Relaxed structures: Ti4S4Te3Se

In a sheet of Ti4S4Te3Se, every Ti atom was replaced by Ge, Zr, Hf or Pt. Each began in the structure of Ti4S4Te3Se, and the atoms and the in-plane lattice relaxed within its symmetry.

A sheet of Pt4S4Te3Se, relaxed in LDA (GPAW):
12
Lattice="7.3705 0 0 -3.6853 6.3831 0 0 0 16.2267" pbc="T T F"
S 3.685 0.005 6.72
S 1.847 3.189 6.72
S 5.523 3.189 6.72
S 0 0 6.81
Pt 0 2.148 7.92
Pt 3.685 2.128 7.912
Pt -1.825 5.309 7.92
Pt 1.825 5.309 7.92
Se 0 4.255 9.166
Te 1.846 1.066 9.367
Te 5.524 1.066 9.367
Te 3.685 4.251 9.367

A sheet of Hf4S4Te3Se, held on the lattice of Ti4S4Te3Se, relaxed in LDA (GPAW):
12
Lattice="6.8714 0 0 -3.4357 5.9508 0 0 0 16.2318" pbc="T T F"
S 0 0 6.429
S 3.436 0.011 6.402
S 1.728 2.97 6.402
S 5.144 2.97 6.402
Hf 0 2.007 7.856
Hf 3.436 1.984 7.855
Hf -1.698 4.947 7.856
Hf 1.698 4.947 7.856
Se 0 3.967 9.577
Te 1.714 0.99 9.89
Te 5.157 0.99 9.89
Te 3.436 3.972 9.89
